Relaxed structures: Y5SbBi4

One point defect at a time was put into Y5SbBi4: Bi vacancy (site 1 of 2); Bi vacancy (site 2 of 2); H interstitial. The perfect cell has 30 atoms. Its lattice was held, and the atoms relaxed.

A neutral Bi vacancy (site 1 of 2) in Y5SbBi4 (Immm), 30-atom cell, relaxed in r2SCAN:
29
Lattice="4.4553 6.2999 0 8.9105 -6.2999 0 -2.2276 -3.15 -11.1346" pbc="T T T"
Sb 6.683 -6.3 -11.116
Sb 2.217 0.018 -11.123
Sb 6.693 -0.018 -11.123
Y 4.458 -6.277 -8.961
Y -0.002 -0.023 -8.961
Y 4.455 0 -8.959
Bi 4.478 -3.168 -8.908
Bi -0.023 -3.132 -8.908
Bi 6.683 -6.3 -6.727
Y 2.228 -3.15 -6.67
Bi 2.216 0.019 -6.717
Bi 6.694 -0.019 -6.717
Y 6.661 -3.147 -6.645
Y 2.25 3.147 -6.645
Y 8.912 -6.293 -4.473
Bi 8.911 -3.15 -4.459
Y 4.455 0 -4.458
Y 8.909 -0.007 -4.473
Bi 4.462 -3.147 -4.443
Bi 4.448 3.147 -4.443
Y 6.681 -3.157 -2.166
Y 11.14 -3.143 -2.166
Bi 2.217 -0.003 -2.215
Bi 6.694 0.003 -2.215
Bi 11.138 0 -2.204
Y 6.683 3.15 -2.179
Y 0.012 -0.004 -0.018
Y 4.455 0 -0.003
Y 8.898 0.004 -0.018

A neutral Bi vacancy (site 1 of 2) in Y5SbBi4 (Immm), 30-atom cell, relaxed in PBEsol:
29
Lattice="4.3923 6.2125 0 8.7847 -6.2125 0 -2.1962 -3.1063 -10.991" pbc="T T T"
Sb 6.588 -6.213 -10.975
Sb 2.19 0.015 -10.983
Sb 6.595 -0.015 -10.983
Y 4.393 -6.203 -8.851
Y -0.001 -0.01 -8.851
Bi -0.018 -3.082 -8.791
Bi 4.411 -3.13 -8.791
Y 4.392 0 -8.849
Bi 6.588 -6.213 -6.642
Y 2.196 -3.106 -6.58
Y 6.578 -3.102 -6.568
Bi 2.189 0.016 -6.63
Bi 6.596 -0.016 -6.63
Y 2.206 3.102 -6.568
Y 8.787 -6.205 -4.418
Bi 4.406 -3.104 -4.388
Bi 8.785 -3.106 -4.393
Y 4.392 0 -4.392
Y 8.782 -0.007 -4.418
Bi 4.379 3.104 -4.388
Bi 2.179 -0.003 -2.182
Bi 6.606 0.003 -2.182
Bi 10.981 0 -2.181
Y 6.588 3.106 -2.154
Y 6.585 -3.114 -2.131
Y 10.984 -3.099 -2.131
Y 0.003 -0.006 -0.007
Y 4.392 0 -0.004
Y 8.782 0.006 -0.007

A neutral Bi vacancy (site 2 of 2) in Y5SbBi4 (Immm), 30-atom cell, relaxed in r2SCAN:
29
Lattice="4.4553 6.2999 0 8.9105 -6.2999 0 -2.2276 -3.15 -11.1346" pbc="T T T"
Y 2.228 -3.15 -11.132
Y 4.455 0 -8.959
Y 4.454 -6.306 -8.95
Y 8.912 -6.294 -8.95
Bi -0.008 -3.153 -8.898
Bi 4.463 -3.147 -8.898
Bi 8.911 -3.15 -8.886
Bi 6.683 -6.3 -6.681
Y 2.228 -3.15 -6.674
Y 6.665 -3.146 -6.699
Bi 2.216 0.016 -6.688
Bi 6.694 -0.016 -6.688
Y 2.245 3.146 -6.699
Y -0.003 -0.029 -4.466
Y 4.455 0 -4.464
Y 8.913 0.029 -4.466
Bi 4.48 -3.166 -4.434
Bi 4.431 3.166 -4.434
Bi 11.138 0 -2.251
Bi 2.216 0.019 -2.241
Bi 6.694 -0.019 -2.241
Y 6.683 3.15 -2.174
Y 6.656 -3.148 -2.144
Y 2.255 3.148 -2.144
Y 8.912 -6.29 -0.01
Sb 4.46 -3.147 -0.008
Sb 8.911 -3.15 -0.026
Y 8.909 -0.01 -0.01
Sb 4.45 3.147 -0.008

A neutral Bi vacancy (site 2 of 2) in Y5SbBi4 (Immm), 30-atom cell, relaxed in PBEsol:
29
Lattice="4.3923 6.2125 0 8.7847 -6.2125 0 -2.1962 -3.1063 -10.991" pbc="T T T"
Y 2.196 -3.106 -10.982
Y 4.392 0 -8.856
Y 4.39 -6.219 -8.839
Y 8.787 -6.206 -8.839
Bi -0.012 -3.11 -8.777
Bi 4.405 -3.103 -8.777
Bi 8.785 -3.106 -8.774
Bi 6.588 -6.213 -6.602
Y 2.196 -3.106 -6.587
Y 6.578 -3.101 -6.604
Bi 2.188 0.013 -6.609
Bi 6.596 -0.013 -6.609
Y 2.206 3.101 -6.604
Bi 4.413 -3.127 -4.373
Y -0.002 -0.019 -4.41
Y 4.392 0 -4.408
Y 8.786 0.019 -4.41
Bi 4.371 3.127 -4.373
Bi 2.188 0.016 -2.211
Bi 6.597 -0.016 -2.211
Bi 10.981 0 -2.221
Y 6.569 -3.103 -2.116
Y 2.216 3.103 -2.116
Y 6.588 3.106 -2.139
Y 8.787 -6.202 -0.011
Sb 4.401 -3.104 -0.011
Sb 8.785 -3.106 -0.02
Y 8.782 -0.011 -0.011
Sb 4.384 3.104 -0.011

A neutral H interstitial in Y5SbBi4 (Immm), 30-atom cell, relaxed in r2SCAN:
31
Lattice="4.4553 6.2999 0 8.9105 -6.2999 0 -2.2276 -3.15 -11.1346" pbc="T T T"
Y 6.648 -3.155 -11.092
Sb 2.263 -0.005 -11.115
Y 2.239 3.15 -11.09
Y 4.391 -6.316 -8.987
Y 0.042 -0.009 -8.991
Bi 0.032 -3.173 -8.909
Bi 4.458 -3.166 -8.859
Bi 8.873 -3.171 -8.867
Y 4.477 -0.021 -8.897
Bi 6.681 -6.47 -6.943
Y 2.218 -3.193 -6.653
Bi 2.192 -0.04 -6.665
Y 2.23 3.073 -6.676
Bi 6.718 -0.06 -6.641
Y 6.693 -3.326 -6.49
H 6.694 -4.927 -4.777
Y 8.685 -6.123 -4.496
Y 9.144 0.177 -4.502
Bi 4.379 -3.016 -4.393
Bi 9 -2.993 -4.394
Y 4.45 0.089 -4.447
Bi 4.439 3.241 -4.428
Bi 6.73 0.019 -2.263
Y 6.691 -3.139 -2.199
Bi 2.179 0.022 -2.241
Y 6.655 3.17 -2.171
Bi 11.138 -0.01 -2.089
Y 2.246 3.153 -2.144
Sb 8.896 -3.151 -0.003
Y 4.476 -0.002 -0.024
Sb 8.887 3.149 -0.017

A neutral H interstitial in Y5SbBi4 (Immm), 30-atom cell, relaxed in PBEsol:
31
Lattice="4.3923 6.2125 0 8.7847 -6.2125 0 -2.1962 -3.1063 -10.991" pbc="T T T"
Y 6.55 -3.129 -10.962
Sb 2.226 -0.024 -10.962
Y 2.201 3.091 -10.953
Y 4.352 -6.233 -8.883
Y 0.007 -0.013 -8.882
Bi 0.032 -3.129 -8.816
Bi 8.744 -3.125 -8.757
Y 4.425 -0.027 -8.81
Bi 4.4 -3.127 -8.748
Bi 6.585 -6.309 -6.763
Y 2.17 -3.143 -6.592
Bi 2.16 -0.031 -6.599
Bi 6.628 -0.048 -6.57
Y 2.218 3.052 -6.62
Y 6.596 -3.218 -6.412
Y 8.616 -6.027 -4.411
H 6.593 -4.639 -4.447
Bi 4.267 -2.946 -4.362
Bi 8.924 -2.929 -4.363
Y 4.388 0.113 -4.408
Y 8.957 0.191 -4.413
Bi 4.377 3.217 -4.371
Y 6.596 -3.197 -2.284
Bi 2.158 -0.026 -2.218
Bi 6.628 -0.038 -2.248
Bi 10.978 -0.083 -2.07
Y 2.222 3.055 -2.102
Y 6.558 3.075 -2.128
Sb 8.751 -3.127 -0.028
Y 4.425 -0.029 -0.035
Sb 8.786 3.084 -0.038
